Relaxed structures: Ta5Sn

Films of Ta5Sn with (010) faces were cut to different thicknesses. Each has the bulk's composition, and bare surfaces. Indices refer to the conventional cell of the ordered crystal (Cmmm). On the cubic axes of the simpler crystal in which Sn and Ta aren't told apart, (010) is of the type {110}. The in-plane lattice was held at the bulk's, and all atoms relaxed.

Ta5Sn (Cmmm), relaxed in r2SCAN+SOC:
{"group": "Cmmm", "cell": {"a": 4.61, "b": 13.709, "c": 3.499}, "sites": [["Sn", "2c", 0, 0.5, 0.5], ["Ta", "2a", 0, 0, 0], ["Ta", "4i", 0, 0.3265, 0], ["Ta", "4j", 0, 0.1622, 0.5]]}

The (010) surface of Ta5Sn (Cmmm), 6.8 Å film, relaxed in r2SCAN:
6
Lattice="3.4943 0 0 0 4.6137 0 0 0 17.7697" pbc="T T F"
Ta 0 0 6.575
Ta 1.747 2.307 6.7
Sn 1.747 0 8.885
Ta 0 2.307 8.885
Ta 1.747 2.307 11.07
Ta 0 0 11.194

The (010) surface of Ta5Sn (Cmmm), 6.8 Å film, relaxed in PBEsol:
6
Lattice="3.4576 0 0 0 4.5882 0 0 0 17.7697" pbc="T T F"
Ta 0 0 6.585
Ta 1.729 2.294 6.699
Sn 1.729 0 8.885
Ta 0 2.294 8.885
Ta 1.729 2.294 11.071
Ta 0 0 11.185

The (010) surface of Ta5Sn (Cmmm), 6.8 Å film, relaxed in r2SCAN+SOC:
6
Lattice="3.4989 0 0 0 4.6104 0 0 0 17.7697" pbc="T T F"
Ta 0 0 6.579
Ta 1.749 2.305 6.702
Sn 1.749 0 8.885
Ta 0 2.305 8.885
Ta 1.749 2.305 11.067
Ta 0 0 11.19

The (010) surface of Ta5Sn (Cmmm), 13.7 Å film, relaxed in r2SCAN:
12
Lattice="3.4943 0 0 0 4.6137 0 0 0 24.6097" pbc="T T F"
Ta 0 0 6.628
Ta 1.747 2.307 6.662
Ta 0 2.307 8.78
Sn 1.747 0 8.941
Ta 1.747 2.307 11.089
Ta 0 0 11.27
Ta 0 2.307 13.34
Ta 1.747 0 13.521
Sn 1.747 2.307 15.669
Ta 0 0 15.83
Ta 1.747 0 17.948
Ta 0 2.307 17.982

The (010) surface of Ta5Sn (Cmmm), 13.7 Å film, relaxed in PBEsol:
12
Lattice="3.4576 0 0 0 4.5882 0 0 0 24.6097" pbc="T T F"
Ta 1.729 2.294 6.643
Ta 0 0 6.684
Ta 0 2.294 8.761
Sn 1.729 0 8.978
Ta 1.729 2.294 11.089
Ta 0 0 11.287
Ta 0 2.294 13.323
Ta 1.729 0 13.521
Sn 1.729 2.294 15.631
Ta 0 0 15.849
Ta 0 2.294 17.926
Ta 1.729 0 17.966

The (010) surface of Ta5Sn (Cmmm), 13.7 Å film, relaxed in r2SCAN+SOC:
12
Lattice="3.4989 0 0 0 4.6104 0 0 0 24.6097" pbc="T T F"
Ta 0 0 6.634
Ta 1.749 2.305 6.669
Ta 0 2.305 8.788
Sn 1.749 0 8.943
Ta 1.749 2.305 11.092
Ta 0 0 11.267
Ta 0 2.305 13.342
Ta 1.749 0 13.518
Sn 1.749 2.305 15.667
Ta 0 0 15.822
Ta 1.749 0 17.941
Ta 0 2.305 17.976

The (010) surface of Ta5Sn (Cmmm), 20.5 Å film, relaxed in r2SCAN:
18
Lattice="3.4943 0 0 0 4.6137 0 0 0 31.4497" pbc="T T F"
Ta 0 0 6.609
Ta 1.747 2.307 6.654
Ta 0 2.307 8.775
Sn 1.747 0 8.927
Ta 1.747 2.307 11.079
Ta 0 0 11.261
Ta 0 2.307 13.345
Ta 1.747 0 13.502
Ta 0 0 15.725
Sn 1.747 2.307 15.725
Ta 1.747 0 17.948
Ta 0 2.307 18.104
Ta 0 0 20.189
Ta 1.747 2.307 20.371
Sn 1.747 0 22.523
Ta 0 2.307 22.675
Ta 0 0 24.841
Ta 1.747 2.307 24.795

The (010) surface of Ta5Sn (Cmmm), 20.5 Å film, relaxed in PBEsol:
18
Lattice="3.4576 0 0 0 4.5882 0 0 0 31.4497" pbc="T T F"
Ta 1.729 2.294 6.649
Ta 0 0 6.673
Ta 0 2.294 8.772
Sn 1.729 0 8.974
Ta 1.729 2.294 11.091
Ta 0 0 11.289
Ta 0 2.294 13.346
Ta 1.729 0 13.506
Ta 0 0 15.725
Sn 1.729 2.294 15.725
Ta 1.729 0 17.943
Ta 0 2.294 18.104
Ta 0 0 20.16
Ta 1.729 2.294 20.359
Sn 1.729 0 22.476
Ta 0 2.294 22.678
Ta 0 0 24.777
Ta 1.729 2.294 24.8

The (010) surface of Ta5Sn (Cmmm), 20.5 Å film, relaxed in r2SCAN+SOC:
18
Lattice="3.4989 0 0 0 4.6104 0 0 0 31.4497" pbc="T T F"
Ta 0 0 6.619
Ta 1.749 2.305 6.666
Ta 0 2.305 8.787
Sn 1.749 0 8.933
Ta 1.749 2.305 11.086
Ta 0 0 11.263
Ta 0 2.305 13.351
Ta 1.749 0 13.503
Ta 0 0 15.725
Sn 1.749 2.305 15.725
Ta 1.749 0 17.946
Ta 0 2.305 18.099
Ta 0 0 20.187
Ta 1.749 2.305 20.363
Sn 1.749 0 22.517
Ta 0 2.305 22.663
Ta 0 0 24.83
Ta 1.749 2.305 24.784
